Relaxed structures: ZnZrH6

In ZnZrH6 at 20 GPa, every Zr atom was replaced by Ti, Sn or Hf. Each began in the structure of ZnZrH6, and the atoms and the lattice relaxed at 20 GPa within its symmetry.

ZnTiH6 (R-3m), at 20 GPa, relaxed in PBEsol (VASP):
{"group": "R-3m", "cell": {"a": 3.047, "c": 15.197}, "sites": [["H", "6c", 0, 0, 0.1144], ["H", "6c", 0, 0, 0.2175], ["H", "6c", 0, 0, 0.3751], ["Ti", "3b", 0, 0, 0.5], ["Zn", "3a", 0, 0, 0]]}

ZnSnH6 (R-3m), at 20 GPa, relaxed in PBEsol (VASP):
{"group": "R-3m", "cell": {"a": 3.261, "c": 17.331}, "sites": [["H", "6c", 0, 0, 0.0902], ["H", "6c", 0, 0, 0.2102], ["H", "6c", 0, 0, 0.3346], ["Sn", "3b", 0, 0, 0.5], ["Zn", "3a", 0, 0, 0]]}

ZnHfH6 (R-3m), at 20 GPa, relaxed in PBEsol (VASP):
{"group": "R-3m", "cell": {"a": 3.179, "c": 15.624}, "sites": [["H", "6c", 0, 0, 0.1076], ["H", "6c", 0, 0, 0.2215], ["H", "6c", 0, 0, 0.3714], ["Hf", "3b", 0, 0, 0.5], ["Zn", "3a", 0, 0, 0]]}
